ThRhAs (F-43m)

This crystal was built from ThRhSb (F-43m) by replacing Sb by As.

How was it computed?
We optimised the atoms and lattice with plane-wave r2SCAN in VASP, keeping the symmetry. For comparison we relaxed it with the hybrid HSE06 (VASP), PBEsol (VASP) and r2SCAN+SOC (VASP).

Computing times, on virtual CPUs of a shared AMD EPYC server
Method | k-points | One run
r2SCAN (VASP) | 8×8×8 | 1.7 min on 1 CPU
PBEsol (VASP) | 8×8×8 | 25 s on 1 CPU
TASK (VASP) | 8×8×8 | 62 s on 1 CPU
r2SCAN+SOC (VASP) | 8×8×8 | 2.4 min on 6 CPUs
revM06 (VASP) | 4×4×4 | 4.9 min on 16 CPUs
HSE06 (VASP) | 4×4×4 | 3.3 min on 12 CPUs
One run is the wall time to compute the 3-atom cell from scratch, at fixed geometry with those k-points, plus any analysis of its bands, orbitals and charges, which differs between methods. Semilocal runs correct the energies, forces and stresses of revM06 (VASP) and HSE06 (VASP) for a coarse k-mesh, and a single run's time leaves them out.

The HSE06 k-mesh is coarse, which can put its gap about 0.05 eV off.

Where are the atoms?
The crystal is cubic, F-43m (No. 216), with a = 6.496 Å. Its sites are Rh 4c (1/4, 1/4, 1/4); As 4b (0, 0, 1/2); Th 4a (0, 0, 0).

What does the calculation predict?
Property | r2SCAN | HSE06 | PBEsol | r2SCAN+SOC
Band gap (eV) | 0.88 | 1.24 | 0.71 | 0.78
Formation energy (eV/atom) | −1.195 | −1.358 | −1.030 | n/a
Volume per atom (Å³) | 22.84 | 22.51 | 22.27 | 22.82
Bulk modulus (GPa) | 129 | n/a | 134 | n/a
Harmonic-mean electron mass (m_e) | n/a | 0.250 | n/a | n/a
Harmonic-mean hole mass (m_e) | 0.22 | 0.23 | n/a | 0.56
Shear modulus (GPa) | 33 | n/a | 32 | n/a
Debye temperature from elasticity (K) | 217 | n/a | 213 | n/a
Highest TO phonon at Γ (cm⁻¹) | n/a | n/a | 164 | n/a

In r2SCAN the gap is direct; the conduction edge is mainly Rh s, As s and Th s. revM06 typically makes a semiconductor's gap 1.3 eV too wide. The hybrid revM06 in the program VASP disagrees on the band gap, giving 2.37 eV. All-electron PBEsol in the program FLEUR disagrees on the harmonic-mean electron mass, giving 0.099 m_e.

What is known of its stability?
At 0 K, PBEsol finds no imaginary vibration at the zone centre.